Relaxed structures: YInAl2N4

Films of YInAl2N4 with (11-20) faces were cut to different thicknesses. Each has the bulk's composition, and bare surfaces. The in-plane lattice was held at the bulk's, and all atoms relaxed.

The (11-20) surface of YInAl2N4 (R3m), 4.7 Å film, relaxed in PBEsol (Quantum ESPRESSO):
24
Lattice="10.3517 -0.0007 0 -0.952 5.3544 0 0 0 16.1398" pbc="T T F"
Y 8.485 0.604 5.908
N 8.488 2.831 6.067
In 4.676 3.258 6.244
N 5.51 5.112 6.154
N 0.852 0.094 6.447
N 2.768 2.518 6.408
Al -0.328 3.62 6.542
Al 2.544 0.738 6.661
N 8.754 0.31 8.07
In 5.673 0.406 8.07
Al 0.149 0.879 8.07
N 5.504 2.465 8.07
N 0.416 2.795 8.07
Al 2.229 3.294 8.07
Y 7.479 3.329 8.07
N 2.502 5.185 8.07
Al 2.544 0.738 9.478
Al -0.328 3.62 9.597
N 0.852 0.094 9.693
N 2.768 2.518 9.732
In 4.676 3.258 9.896
N 5.51 5.112 9.986
N 8.488 2.831 10.073
Y 8.485 0.604 10.232

The (11-20) surface of YInAl2N4 (R3m), 6.3 Å film, relaxed in PBEsol (Quantum ESPRESSO):
32
Lattice="10.3517 -0.0007 0 -0.952 5.3544 0 0 0 17.7096" pbc="T T F"
Y 7.123 4.122 6.22
N 6.049 1.975 6.306
In 4.068 5.294 6.419
N 9.201 0.942 6.545
N 3.015 3.161 6.685
N 0.502 4.617 6.734
Al 2.302 1.259 6.911
Al -0.336 2.726 6.961
Al 0.052 0.035 7.689
In 4.685 2.639 7.905
N 8.531 3.571 7.853
N 5.687 4.657 7.858
Y 7.555 1.431 7.956
Al 1.826 4.006 7.968
N 3.617 0.505 8.052
N 0.97 1.89 8.088
N 0.494 4.567 9.621
Al 2.302 1.329 9.742
N 3.141 3.182 9.658
Y 7.079 4.108 9.754
In 4.209 5.316 9.805
N 9.007 0.894 9.857
N 6.163 1.98 9.852
Al -0.424 2.712 10.02
Al 0.14 0.049 10.748
Al 1.826 3.936 10.798
N 3.491 0.484 11.024
N 0.977 1.94 10.976
N 8.725 3.619 11.165
In 4.544 2.617 11.29
N 5.573 4.652 11.404
Y 7.599 1.444 11.489

The (11-20) surface of YInAl2N4 (R3m), 7.8 Å film, relaxed in PBEsol (Quantum ESPRESSO):
40
Lattice="10.3517 -0.0007 0 -0.952 5.3544 0 0 0 19.2795" pbc="T T F"
N 5.882 1.593 6.203
Y 7.636 4.413 6.192
In 3.996 5.089 6.276
N 9.305 1.046 6.523
N 2.917 3.225 6.714
N 0.387 4.696 6.841
Al 2.163 1.208 6.937
Al -0.272 2.773 6.979
N 5.903 4.503 7.644
In 4.686 2.574 7.747
Y 7.446 1.441 7.806
N 8.656 3.462 8.067
Al 0.106 0.031 8.244
N 3.464 0.611 8.161
N 0.96 1.987 8.232
Al 1.791 4.068 8.161
N 9.142 0.763 9.64
Al 2.38 1.538 9.64
N 6.009 1.927 9.64
Al -0.455 2.685 9.64
N 3.031 3.415 9.64
Y 7.028 4.093 9.64
N 0.385 4.568 9.64
In 4.068 5.325 9.64
Al 0.106 0.031 11.036
N 0.96 1.987 11.048
N 3.464 0.611 11.118
Al 1.791 4.068 11.118
N 8.656 3.462 11.213
Y 7.446 1.441 11.474
In 4.686 2.574 11.533
N 5.903 4.503 11.636
Al 2.163 1.208 12.342
Al -0.272 2.773 12.3
N 0.387 4.696 12.439
N 2.917 3.225 12.566
N 9.305 1.046 12.757
In 3.996 5.089 13.004
N 5.882 1.593 13.077
Y 7.636 4.413 13.088
